Relaxed structures: GeBiSb3Te7

In GeBiSb3Te7, every Te atom was replaced by S or Se. Each began in the structure of GeBiSb3Te7, and the atoms and the lattice relaxed within its symmetry.

GeBiSb3S7 (P3m1), relaxed in rev-vdW-DF2 (VASP):
{"group": "P3m1", "cell": {"a": 3.922, "c": 21.525}, "sites": [["Bi", "1c", "2/3", "1/3", 0.915], ["Ge", "1a", 0, 0, 0.4993], ["S", "1a", 0, 0, 0.0039], ["S", "1a", 0, 0, 0.2771], ["S", "1a", 0, 0, 0.7213], ["S", "1b", "1/3", "2/3", 0.5701], ["S", "1b", "1/3", "2/3", 0.8444], ["S", "1c", "2/3", "1/3", 0.1545], ["S", "1c", "2/3", "1/3", 0.4283], ["Sb", "1b", "1/3", "2/3", 0.0877], ["Sb", "1b", "1/3", "2/3", 0.3437], ["Sb", "1c", "2/3", "1/3", 0.6548]]}

GeBiSb3Se7 (P3m1), relaxed in rev-vdW-DF2 (VASP):
{"group": "P3m1", "cell": {"a": 4.072, "c": 22.278}, "sites": [["Bi", "1c", "2/3", "1/3", 0.9148], ["Ge", "1a", 0, 0, 0.4993], ["Sb", "1b", "1/3", "2/3", 0.0878], ["Sb", "1b", "1/3", "2/3", 0.3431], ["Sb", "1c", "2/3", "1/3", 0.6554], ["Se", "1a", 0, 0, 0.0037], ["Se", "1a", 0, 0, 0.2732], ["Se", "1a", 0, 0, 0.7252], ["Se", "1b", "1/3", "2/3", 0.5705], ["Se", "1b", "1/3", "2/3", 0.8413], ["Se", "1c", "2/3", "1/3", 0.1578], ["Se", "1c", "2/3", "1/3", 0.4279]]}
